Computed properties of Yb4AgPt3Sb4 (P-43m)

This crystal was derived from YbPtSb (F-43m) by replacing 25% of the Pt by Ag in an ordered pattern.

The geometry is from r2SCAN (our DFT code, 500 eV cutoff) under symmetry constraints. Single-point runs followed with LAK (VASP). Values from PBEsol (our DFT code) and the machine-learned potential PET-OMat-S follow a separate relaxation.

Computing times, on virtual CPUs of a shared AMD EPYC server
Method | k-points | One run
r2SCAN (our DFT code) | 5×5×5 | 3.7 min on 1 CPU
PBEsol (our DFT code) | 5×5×5 | 2 min on 1 CPU
LAK (VASP) | 5×5×5 | not given
PET-OMat-S | n/a | under 1 s on 1 CPU
One run is the wall time to compute the 12-atom cell from scratch, at fixed geometry with those k-points, plus any analysis of its bands, orbitals and charges, which differs between methods.

LAK: The 4f electrons are frozen in the core as in Yb2+, so there are no 4f levels or moments. The density of states is a broadened average over interpolated bands, and can be 20% or more from the value at the Fermi level itself.

Cubic, P-43m (No. 215), with a = 6.611 Å
Sb 4e (0.246, 0.246, 0.754)
Yb 4e (0.247, 0.247, 0.247)
Ag 1b (1/2, 1/2, 1/2)
Pt 3d (0, 0, 1/2)

At 0 K, r2SCAN finds no imaginary vibration at the zone centre. Its r2SCAN energy of mixing from YbPtSb and YbAgSb in the F-43m structure is −6 meV/atom.

Property | r2SCAN | PBEsol | PET-OMat-S | LAK
Formation energy (eV/atom) | −1.020 | −0.890 | −1.022 | n/a
Volume per atom (Å³) | 24.08 | 23.48 | 23.85 | n/a
Bulk modulus (GPa) | n/a | 87 | 91 | n/a
Density of states within 0.4 eV of E_F (states/eV per atom) | 5.31 | 5.43 | n/a | 0.51
Shear modulus (GPa) | n/a | 37 | 36 | n/a
Debye temperature from elasticity (K) | n/a | 212 | 212 | n/a

It has no band gap in r2SCAN, and the states at the Fermi level are mainly Yb f.